Relaxed structures: GaAlNP

In GaAlNP, one P atom in 8 was replaced by Si, S or Se. All runs used one cell of 32 atoms, in which the atoms and the lattice relaxed.

Si substituting for P in GaAlNP (Pmm2), 1 in 8, relaxed in PBE (VASP):
{"group": "Fmm2", "cell": {"a": 13.725, "b": 14.39, "c": 10.12}, "sites": [["Al", "8c", 0, 0.1267, 0.8531], ["Al", "8c", 0, 0.1281, 0.3427], ["Al", "16e", 0.2486, 0.1264, 0.3496], ["Ga", "8d", 0.1192, 0, 0.6607], ["Ga", "8d", 0.1284, 0, 0.1477], ["Ga", "16e", 0.1255, 0.2487, 0.646], ["N", "16e", 0.1253, 0.1257, 0.7599], ["N", "16e", 0.1265, 0.1269, 0.2514], ["P", "4a", 0, 0, 0.9971], ["P", "8b", 0.25, 0.25, 0.4964], ["P", "8c", 0, 0.2489, 0.4973], ["P", "8d", 0.2412, 0, 0.4954], ["Si", "4a", 0, 0, 0.4881]]}

S substituting for P in GaAlNP (Pmm2), 1 in 8, relaxed in PBE (VASP):
{"group": "Fmm2", "cell": {"a": 13.964, "b": 14.318, "c": 9.923}, "sites": [["Al", "8c", 0, 0.1258, 0.85], ["Al", "8c", 0, 0.1263, 0.3439], ["Al", "16e", 0.2493, 0.1254, 0.3482], ["Ga", "8d", 0.1259, 0, 0.1465], ["Ga", "8d", 0.1281, 0, 0.6539], ["Ga", "16e", 0.1251, 0.2498, 0.6478], ["N", "16e", 0.1243, 0.124, 0.7561], ["N", "16e", 0.1244, 0.1242, 0.2563], ["P", "4a", 0, 0, 0.998], ["P", "8b", 0.25, 0.25, 0.4979], ["P", "8c", 0, 0.2476, 0.498], ["P", "8d", 0.2477, 0, 0.4969], ["S", "4a", 0, 0, 0.4945]]}

Se substituting for P in GaAlNP (Pmm2), 1 in 8, relaxed in PBE (VASP):
{"group": "Fmm2", "cell": {"a": 14.013, "b": 14.373, "c": 9.951}, "sites": [["Al", "8c", 0, 0.1257, 0.8503], ["Al", "8c", 0, 0.1304, 0.3389], ["Al", "16e", 0.2488, 0.1256, 0.3489], ["Ga", "8d", 0.1258, 0, 0.146], ["Ga", "8d", 0.132, 0, 0.6586], ["Ga", "16e", 0.1253, 0.2489, 0.647], ["N", "16e", 0.1249, 0.1252, 0.2548], ["N", "16e", 0.1251, 0.1246, 0.7577], ["P", "4a", 0, 0, 0.9978], ["P", "8b", 0.25, 0.25, 0.4978], ["P", "8c", 0, 0.2484, 0.4979], ["P", "8d", 0.2484, 0, 0.4968], ["Se", "4a", 0, 0, 0.496]]}
